Relaxed structures: Ag3BiTe4

One point defect at a time was put into Ag3BiTe4: Bi-on-Ag antisite (site 2 of 2); Te vacancy (next to 4 Ag and 2 Bi); Ag-on-Te antisite (next to 5 Ag and 1 Bi). The perfect cell has 24 atoms. Its lattice was held, and the atoms relaxed.

A neutral Bi-on-Ag antisite (site 2 of 2) in Ag3BiTe4 (C2/m), 24-atom cell, relaxed in r2SCAN:
24
Lattice="0 -8.5393 0 -5.8875 -4.2696 -4.4478 5.9 4.2696 -8.8674" pbc="T T T"
Te -0.14 -6.481 -11.082
Te -0.011 -2.058 -11.097
Te 2.834 -0.281 -9.095
Ag 0.024 -8.515 -8.89
Bi -0.036 -4.265 -8.852
Te -2.796 -8.521 -8.541
Te 3.072 -4.456 -8.545
Ag -2.967 -10.645 -6.729
Te 0.08 -6.496 -6.665
Ag -2.814 -6.306 -6.728
Te -0.067 -2.043 -6.65
Ag 2.826 -2.234 -6.587
Ag 2.979 2.106 -6.587
Te -3.059 -4.083 -4.771
Te 2.809 -0.018 -4.774
Bi 0.049 -4.274 -4.463
Ag -0.012 -0.024 -4.426
Te -2.822 -8.258 -4.221
Te 0.023 -6.481 -2.219
Ag -2.944 -6.404 -2.224
Bi -2.944 -2.135 -2.224
Te 0.152 -2.058 -2.233
Bi 0 -4.27 0
Ag 0 0 0

A neutral Bi-on-Ag antisite (site 2 of 2) in Ag3BiTe4 (C2/m), 24-atom cell, relaxed in PBEsol:
24
Lattice="0 -8.3415 0 -5.8254 -4.1707 -4.3385 5.8501 4.1707 -8.666" pbc="T T T"
Te -0.153 -6.383 -10.824
Te 0.019 -1.959 -10.838
Te 2.808 -0.278 -8.79
Ag 0.036 -8.322 -8.68
Bi -0.011 -4.163 -8.647
Te -2.754 -8.329 -8.431
Te 3.057 -4.286 -8.36
Ag -2.95 -10.392 -6.561
Ag -2.761 -6.171 -6.604
Te 0.11 -6.402 -6.504
Te -0.085 -1.939 -6.501
Ag 2.786 -2.171 -6.401
Ag 2.975 2.051 -6.444
Te -3.032 -4.055 -4.644
Te 2.778 -0.013 -4.573
Bi 0.036 -4.179 -4.358
Ag -0.011 -0.019 -4.324
Te -2.783 -8.064 -4.215
Te 0.006 -6.382 -2.167
Ag -2.913 -6.256 -2.169
Bi -2.913 -2.085 -2.169
Te 0.177 -1.959 -2.18
Bi 0 -4.171 0
Ag 0 0 0

A neutral Te vacancy (next to 4 Ag and 2 Bi) in Ag3BiTe4 (C2/m), 24-atom cell, relaxed in r2SCAN:
23
Lattice="0 -8.5393 0 -5.8875 -4.2696 -4.4478 5.9 4.2696 -8.8674" pbc="T T T"
Bi 0.011 -4.181 -13.253
Te 0.011 -6.518 -11.176
Te -0.128 -2.152 -11.108
Ag 2.939 -2.287 -10.883
Te 2.86 -0.028 -9.384
Ag 0.008 -8.443 -8.877
Bi 0.008 -4.353 -8.877
Te 3.101 -4.197 -8.463
Te -2.843 -8.567 -8.37
Ag -2.922 -2.287 -6.87
Ag 3.006 -2.035 -6.695
Te 0.005 -6.518 -6.577
Ag -2.954 -6.432 -6.602
Ag 2.898 -6.304 -6.611
Te 0.144 -2.152 -6.645
Te -3.14 -4.199 -4.968
Te 2.803 0.072 -4.843
Bi 0.006 -4.181 -4.5
Ag -5.881 -4.293 -4.443
Ag -0.002 -0.024 -4.443
Te -2.743 -8.468 -3.919
Ag -2.929 -2.163 -2.284
Te 0.002 -1.95 -2.219

A neutral Te vacancy (next to 4 Ag and 2 Bi) in Ag3BiTe4 (C2/m), 24-atom cell, relaxed in PBEsol:
23
Lattice="0 -8.3415 0 -5.8254 -4.1707 -4.3385 5.8501 4.1707 -8.666" pbc="T T T"
Te 0.011 -6.454 -10.919
Te -0.113 -2.107 -10.873
Ag 2.876 -2.135 -10.751
Te 2.816 -0.009 -9.106
Bi 0.017 -4.258 -8.67
Ag 0.017 -0.029 -8.67
Te 3.085 -4.068 -8.342
Te -2.783 -8.351 -8.234
Ag -2.843 -2.135 -6.588
Ag -2.9 -6.227 -6.495
Ag 2.879 -6.116 -6.456
Te 0.146 -2.107 -6.466
Ag 2.98 -1.946 -6.545
Te 0.022 -6.454 -6.42
Te -3.09 -4.092 -4.767
Te 2.774 0.103 -4.659
Bi 0.007 -4.201 -4.303
Ag 0.002 -0.027 -4.321
Te -2.727 -8.263 -3.907
Ag -2.917 -10.398 -2.179
Te 0.004 -1.862 -2.167
Bi 0.001 -4.201 -0.032
Ag 0.007 -0.027 -0.014

A neutral Ag-on-Te antisite (next to 5 Ag and 1 Bi) in Ag3BiTe4 (C2/m), 24-atom cell, relaxed in r2SCAN:
24
Lattice="0 -8.5393 0 -5.8875 -4.2696 -4.4478 5.9 4.2696 -8.8674" pbc="T T T"
Ag 0.036 0 -13.291
Te 0.233 -6.572 -11.003
Ag 2.995 -2.116 -11.015
Te 0.233 -1.968 -11.003
Ag 2.995 2.116 -11.015
Ag 2.843 0 -9.032
Ag 0.007 -8.539 -8.889
Bi -0.008 -4.27 -8.913
Bi 5.818 0 -8.87
Te 3.111 -4.27 -8.5
Te -2.884 -8.539 -8.43
Ag 2.935 -6.415 -6.796
Ag 2.935 -2.125 -6.796
Te -0.036 -6.505 -6.698
Te -0.036 -2.035 -6.698
Ag -2.951 -10.597 -6.583
Ag -2.951 -6.482 -6.583
Te 2.851 0 -5.088
Te -3.093 -4.27 -4.93
Bi 0.005 -4.27 -4.453
Ag 0.009 0 -4.468
Te -2.864 -8.539 -4.098
Te -0.117 -6.443 -2.182
Te -0.117 -2.096 -2.182

A neutral Ag-on-Te antisite (next to 5 Ag and 1 Bi) in Ag3BiTe4 (C2/m), 24-atom cell, relaxed in PBEsol:
24
Lattice="0 -8.3415 0 -5.8254 -4.1707 -4.3385 5.8501 4.1707 -8.666" pbc="T T T"
Te 0.219 -6.451 -10.796
Ag 2.982 -2.008 -10.778
Te 0.219 -1.891 -10.796
Ag 2.982 2.008 -10.778
Bi -0.005 -4.171 -8.699
Ag 0.034 0 -8.693
Ag 2.81 0 -8.725
Bi 5.692 0 -8.656
Te 3.088 -4.171 -8.37
Te -2.814 -8.341 -8.301
Te -0.022 -6.406 -6.551
Ag 2.928 -6.249 -6.609
Ag 2.928 -2.093 -6.609
Te -0.022 -1.936 -6.551
Ag -2.918 -10.337 -6.407
Ag -2.918 -6.346 -6.407
Te 2.8 0 -4.889
Te -3.056 -4.171 -4.724
Ag -0.005 -8.341 -4.35
Bi 0.025 -4.171 -4.365
Ag -5.813 -4.171 -4.345
Te -2.826 -8.341 -4.011
Te -0.081 -6.354 -2.156
Te -0.081 -1.988 -2.156
